Relaxed structures: Ba2Pt4Ga3Sn

One point defect at a time was put into Ba2Pt4Ga3Sn: Pt vacancy (site 1 of 3); Sn-on-Pt antisite (site 2 of 3); He interstitial. The perfect cell has 30 atoms. Its lattice was held, and the atoms relaxed.

Ba2Pt4Ga3Sn (P-4m2), relaxed in r2SCAN:
{"group": "P-4m2", "cell": {"a": 4.582, "c": 10.375}, "sites": [["Ba", "2g", 0, 0.5, 0.7608], ["Ga", "1c", 0.5, 0.5, 0.5], ["Ga", "2g", 0, 0.5, 0.1148], ["Pt", "1a", 0, 0, 0], ["Pt", "1b", 0.5, 0.5, 0], ["Pt", "2g", 0, 0.5, 0.3665], ["Sn", "1d", 0, 0, 0.5]]}

Ba2Pt4Ga3Sn (P-4m2), relaxed in PBEsol:
{"group": "P-4m2", "cell": {"a": 4.535, "c": 10.318}, "sites": [["Ba", "2g", 0, 0.5, 0.7608], ["Ga", "1c", 0.5, 0.5, 0.5], ["Ga", "2g", 0, 0.5, 0.1164], ["Pt", "1a", 0, 0, 0], ["Pt", "1b", 0.5, 0.5, 0], ["Pt", "2g", 0, 0.5, 0.3653], ["Sn", "1d", 0, 0, 0.5]]}

A neutral Pt vacancy (site 1 of 3) in Ba2Pt4Ga3Sn (P-4m2), 30-atom cell, relaxed in r2SCAN:
{"group": "C222", "cell": {"a": 6.48, "b": 19.44, "c": 10.375}, "sites": [["Ba", "4k", 0.25, 0.25, 0.7554], ["Ba", "8l", 0.2455, 0.0819, 0.2338], ["Ga", "2c", 0, 0.5, 0.5], ["Ga", "4h", 0, 0.165, 0.5], ["Ga", "4k", 0.25, 0.25, 0.1226], ["Ga", "8l", 0.2454, 0.4139, 0.8905], ["Pt", "2b", 0, 0.5, 0], ["Pt", "4g", 0, 0.169, 0], ["Pt", "4g", 0, 0.3273, 0], ["Pt", "4k", 0.25, 0.25, 0.3722], ["Pt", "8l", 0.2495, 0.0822, 0.6384], ["Sn", "2d", 0, 0, 0.5], ["Sn", "4h", 0, 0.3367, 0.5]]}

A neutral Pt vacancy (site 1 of 3) in Ba2Pt4Ga3Sn (P-4m2), 30-atom cell, relaxed in PBEsol:
{"group": "C222", "cell": {"a": 6.413, "b": 19.24, "c": 10.318}, "sites": [["Ba", "4k", 0.25, 0.25, 0.7556], ["Ba", "8l", 0.2479, 0.0821, 0.2341], ["Ga", "2c", 0, 0.5, 0.5], ["Ga", "4h", 0, 0.1649, 0.5], ["Ga", "4k", 0.25, 0.25, 0.1247], ["Ga", "8l", 0.2497, 0.0853, 0.8908], ["Pt", "2b", 0, 0.5, 0], ["Pt", "4g", 0, 0.1705, 0], ["Pt", "4g", 0, 0.3284, 0], ["Pt", "4k", 0.25, 0.25, 0.3717], ["Pt", "8l", 0.2485, 0.0821, 0.6403], ["Sn", "2d", 0, 0, 0.5], ["Sn", "4h", 0, 0.3369, 0.5]]}

A neutral Sn-on-Pt antisite (site 2 of 3) in Ba2Pt4Ga3Sn (P-4m2), 30-atom cell, relaxed in r2SCAN:
{"group": "C222", "cell": {"a": 6.48, "b": 19.44, "c": 10.375}, "sites": [["Ba", "4k", 0.25, 0.25, 0.7607], ["Ba", "8l", 0.2472, 0.4152, 0.2456], ["Ga", "2c", 0, 0.5, 0.5], ["Ga", "4h", 0, 0.1689, 0.5], ["Ga", "4k", 0.25, 0.25, 0.1134], ["Ga", "8l", 0.2349, 0.0864, 0.873], ["Pt", "2a", 0, 0, 0], ["Pt", "4g", 0, 0.167, 0], ["Pt", "4g", 0, 0.3342, 0], ["Pt", "4k", 0.25, 0.25, 0.3632], ["Pt", "8l", 0.2468, 0.0853, 0.6274], ["Sn", "2b", 0, 0.5, 0], ["Sn", "2d", 0, 0, 0.5], ["Sn", "4h", 0, 0.331, 0.5]]}

A neutral Sn-on-Pt antisite (site 2 of 3) in Ba2Pt4Ga3Sn (P-4m2), 30-atom cell, relaxed in PBEsol:
{"group": "C222", "cell": {"a": 6.413, "b": 19.24, "c": 10.318}, "sites": [["Ba", "4k", 0.25, 0.25, 0.7602], ["Ba", "8l", 0.2475, 0.4153, 0.2456], ["Ga", "2c", 0, 0.5, 0.5], ["Ga", "4h", 0, 0.1685, 0.5], ["Ga", "4k", 0.25, 0.25, 0.1153], ["Ga", "8l", 0.2352, 0.0867, 0.8722], ["Pt", "2a", 0, 0, 0], ["Pt", "4g", 0, 0.1672, 0], ["Pt", "4g", 0, 0.3338, 0], ["Pt", "4k", 0.25, 0.25, 0.3626], ["Pt", "8l", 0.2475, 0.085, 0.6287], ["Sn", "2b", 0, 0.5, 0], ["Sn", "2d", 0, 0, 0.5], ["Sn", "4h", 0, 0.3312, 0.5]]}

A neutral He interstitial in Ba2Pt4Ga3Sn (P-4m2), 30-atom cell, relaxed in r2SCAN:
31
Lattice="4.5821 4.5821 0 -9.1642 4.5821 0 0 0 10.3753" pbc="T T T"
Pt -2.33 2.293 0.017
Pt -2.261 6.871 0.017
Pt 2.287 2.291 0.08
Ga -6.895 4.58 1.209
Ga -2.295 4.582 1.173
Ga 2.305 4.584 1.21
Ba -0.023 2.298 2.482
Ba -4.567 6.867 2.482
Ba -0.004 6.873 2.466
Pt -6.866 4.577 3.805
Pt -2.295 4.582 3.771
Pt 2.276 4.587 3.806
Ga -2.341 2.312 5.147
Ga 2.287 2.291 5.076
Ga -2.249 6.852 5.147
Sn -4.573 4.576 5.181
Sn -0.018 4.589 5.181
Sn 4.578 4.582 5.176
Pt -0.113 2.294 6.524
Pt -4.476 6.87 6.524
Pt -0.004 6.873 6.58
He 2.288 2.291 7.821
Ba -6.876 4.474 7.878
Ba -2.295 4.582 7.9
Ba 2.286 4.69 7.878
Ga -0.032 2.291 9.21
Ga -4.558 6.873 9.21
Ga -0.004 6.873 9.185
Pt -4.618 4.594 10.374
Pt 0.028 4.57 10.374
Pt 4.578 4.582 10.367

A neutral He interstitial in Ba2Pt4Ga3Sn (P-4m2), 30-atom cell, relaxed in PBEsol:
31
Lattice="4.535 4.535 0 -9.07 4.535 0 0 0 10.3177" pbc="T T T"
Pt -2.294 2.261 0.012
Pt -2.249 6.809 0.012
Pt 2.264 2.268 0.082
Ga -6.826 4.533 1.221
Ga -2.271 4.535 1.171
Ga 2.284 4.537 1.221
Ba -0.004 6.803 2.448
Ba -0.019 2.275 2.467
Ba -4.524 6.795 2.468
Pt -2.271 4.535 3.731
Pt -6.795 4.528 3.775
Pt 2.252 4.542 3.775
Ga -2.315 2.288 5.117
Ga 2.264 2.267 5.078
Sn 4.531 4.535 5.146
Ga -2.228 6.782 5.117
Sn -4.523 4.53 5.152
Sn -0.02 4.54 5.152
Pt -0.108 2.269 6.505
Pt -4.434 6.801 6.505
Pt -0.004 6.803 6.554
He 2.264 2.267 7.793
Ba -6.804 4.428 7.831
Ba 2.261 4.642 7.831
Ba -2.271 4.535 7.858
Ga -0.024 2.268 9.132
Ga -4.519 6.802 9.132
Ga -0.004 6.803 9.122
Pt -4.571 4.547 10.316
Pt 0.029 4.523 10.316
Pt 4.531 4.535 10.306
